CuRu3 (R-3m)

This crystal was derived from CuAl3 (R-3m; itself made from Al by substitution) by replacing Al by Ru.

We optimised the atoms and lattice with plane-wave PBEsol in VASP, keeping the symmetry. For comparison we relaxed it with the machine-learned potential SevenNet-l3i5.

Computing times, on virtual CPUs of a shared server
Method | k-points | One run
PBEsol (VASP) | 14×14×14 | 3.4 min on 1 CPU
rSCAN (VASP) | 14×14×14 | 6.6 min on 6 CPUs
SevenNet-l3i5 | n/a | under 1 s on 1 CPU
One run is the wall time to compute the 4-atom cell from scratch, at fixed geometry with those k-points, plus any analysis of its bands, orbitals and charges, which differs between methods.

The density of states is a broadened average over interpolated bands, and can be 20% or more from the value at the Fermi level itself. The Fermi velocity is from interpolated bands, which at times puts it 10 to 20% too low.

data_CuRu3
_symmetry_space_group_name_H-M 'R-3m'
_symmetry_Int_Tables_number 166
_cell_length_a 2.652
_cell_length_b 2.652
_cell_length_c 25.743
_cell_angle_alpha 90
_cell_angle_beta 90
_cell_angle_gamma 120
loop_
_atom_site_label
_atom_site_fract_x
_atom_site_fract_y
_atom_site_fract_z
Ru1 0 0 0.2506
Ru2 0 0 0
Cu1 0 0 0.5

Property | PBEsol | SevenNet-l3i5
Formation energy (eV/atom) | 0.186 | 0.169
Volume per atom (Å³) | 13.07 | 13.83
Bulk modulus (GPa) | n/a | 298
Density of states at E_F (states/eV per atom) | 0.89 | n/a
Mean Fermi velocity (10⁵ m/s) | 5.0 | n/a

It has no band gap in PBEsol, and the states at the Fermi level are mainly Ru d.

At 0 K, SevenNet-l3i5 finds no imaginary vibration in a supercell of 64 atoms. In PBEsol it is unstable against its elements.